Relaxed structures: Tl2SnTe5

One point defect at a time was put into Tl2SnTe5: Tl-on-Te antisite (site 2 of 4); Te-on-Tl antisite (next to 12 Te and 2 Tl). The perfect cell has 32 atoms. Its lattice was held, and the atoms relaxed.

Tl2SnTe5 (Fmmm), relaxed in PBEsol:
{"group": "Fmmm", "cell": {"a": 11.602, "b": 11.606, "c": 15.097}, "sites": [["Sn", "8i", 0, 0, 0.2484], ["Te", "4a", 0, 0, 0], ["Te", "4b", 0, 0, 0.5], ["Te", "16m", 0, 0.1908, 0.1333], ["Te", "16n", 0.1898, 0, 0.3641], ["Tl", "8e", 0.25, 0.25, 0], ["Tl", "8f", 0.25, 0.25, 0.25]]}

A neutral Tl-on-Te antisite (site 2 of 4) in Tl2SnTe5 (Fmmm), 32-atom cell, relaxed in r2SCAN:
{"group": "Cmm2", "cell": {"a": 12.055, "b": 15.336, "c": 12.056}, "sites": [["Sn", "4e", 0, 0.2467, 0.2418], ["Sn", "4e", 0, 0.2498, 0.7452], ["Te", "2a", 0, 0, 0.7461], ["Te", "2b", 0, 0.5, 0.2431], ["Te", "2b", 0, 0.5, 0.7482], ["Te", "4e", 0, 0.1348, 0.5647], ["Te", "4e", 0, 0.136, 0.9275], ["Te", "4e", 0, 0.3629, 0.4243], ["Te", "4e", 0, 0.3641, 0.0629], ["Te", "8f", 0.1817, 0.1356, 0.2441], ["Te", "8f", 0.1819, 0.3623, 0.748], ["Tl", "2a", 0, 0, 0.3312], ["Tl", "4c", 0.25, 0.25, 0.0029], ["Tl", "4c", 0.25, 0.25, 0.4858], ["Tl", "4d", 0.2256, 0.5, 0.5102], ["Tl", "4d", 0.243, 0, 0.0161]]}

A neutral Tl-on-Te antisite (site 2 of 4) in Tl2SnTe5 (Fmmm), 32-atom cell, relaxed in PBEsol:
{"group": "Cmm2", "cell": {"a": 11.602, "b": 15.097, "c": 11.606}, "sites": [["Sn", "4e", 0, 0.2454, 0.244], ["Sn", "4e", 0, 0.2499, 0.7484], ["Te", "2a", 0, 0, 0.7511], ["Te", "2b", 0, 0.5, 0.2457], ["Te", "2b", 0, 0.5, 0.7485], ["Te", "4e", 0, 0.1322, 0.5603], ["Te", "4e", 0, 0.1349, 0.9407], ["Te", "4e", 0, 0.3641, 0.4348], ["Te", "4e", 0, 0.3661, 0.057], ["Te", "8f", 0.1905, 0.3637, 0.7484], ["Te", "8f", 0.1908, 0.1321, 0.2428], ["Tl", "2a", 0, 0, 0.329], ["Tl", "4c", 0.25, 0.25, 0.0038], ["Tl", "4c", 0.25, 0.25, 0.4879], ["Tl", "4d", 0.2339, 0.5, 0.4992], ["Tl", "4d", 0.2468, 0, 0.0042]]}

A neutral Te-on-Tl antisite (next to 12 Te and 2 Tl) in Tl2SnTe5 (Fmmm), 32-atom cell, relaxed in r2SCAN:
32
Lattice="4.2622 -4.2622 -7.668 4.2622 -4.2622 7.668 -8.5248 -8.5248 0" pbc="T T T"
Te 1.546 -5.92 -5.593
Te -1.405 -11.09 -5.371
Tl -4.092 -12.841 -3.996
Sn 0.009 -4.379 -3.852
Tl 0.011 -8.522 -3.684
Te -1.516 -14.217 -2.223
Te 1.562 -2.799 -2.162
Te -2.877 -9.944 -2.119
Te 2.825 -6.981 -2.148
Te -1.591 -5.857 -2.085
Te 1.667 -11.142 -2.031
Tl -4.09 -12.517 -0.203
Te 4.228 -8.609 -0.06
Te -0.063 -12.599 -0.026
Te 0.015 -4.294 -0.035
Tl -0.055 -8.597 0.081
Te -4.365 -8.352 0.074
Te -0.102 -16.782 0.217
Tl 4.086 -12.665 0.174
Te -1.374 -14.593 1.699
Te -1.536 -5.826 2.034
Te 1.62 -2.827 2.029
Te 1.532 -11.349 2.109
Te -2.601 -10.029 2.121
Te 2.728 -7.077 2.079
Sn -0.365 -12.74 3.802
Sn 0.049 -4.321 3.771
Tl 0.097 -8.494 3.855
Sn -4.082 -8.449 3.872
Tl 4.208 -4.335 3.856
Te 1.58 -5.856 5.504
Te -2.367 -11.413 6.334

A neutral Te-on-Tl antisite (next to 12 Te and 2 Tl) in Tl2SnTe5 (Fmmm), 32-atom cell, relaxed in PBEsol:
32
Lattice="4.102 -4.102 -7.5484 4.102 -4.102 7.5484 -8.2066 -8.2066 0" pbc="T T T"
Tl -0.112 -8.255 -7.465
Te 1.583 -5.723 -5.562
Te -1.458 -10.665 -5.282
Tl -3.987 -12.311 -3.84
Sn 0.025 -4.203 -3.782
Tl 0.022 -8.23 -3.674
Te -1.534 -13.776 -2.115
Te -2.684 -9.621 -2.123
Te 2.633 -6.64 -2.109
Te 1.557 -2.588 -2.078
Te 1.683 -10.692 -1.99
Te -1.588 -5.712 -2.014
Tl -4.032 -12.127 -0.12
Te 4.079 -8.248 -0.06
Te -0.08 -12.097 -0.009
Tl 0.002 -8.264 0.03
Te -0.026 -4.083 -0.026
Te -4.181 -8.118 0.05
Te -0.17 -16.232 0.235
Te -1.417 -14.015 1.75
Te 1.595 -10.851 2.043
Te -2.437 -9.78 2.037
Te 2.57 -6.714 2.04
Te -1.559 -5.68 1.97
Te 1.608 -2.602 1.982
Sn 0.049 -4.156 3.705
Tl 4.095 -4.148 3.745
Sn -0.363 -12.119 3.785
Sn -3.931 -8.187 3.809
Tl 0.079 -8.206 3.763
Te 1.607 -5.675 5.44
Te -2.308 -10.901 6.217
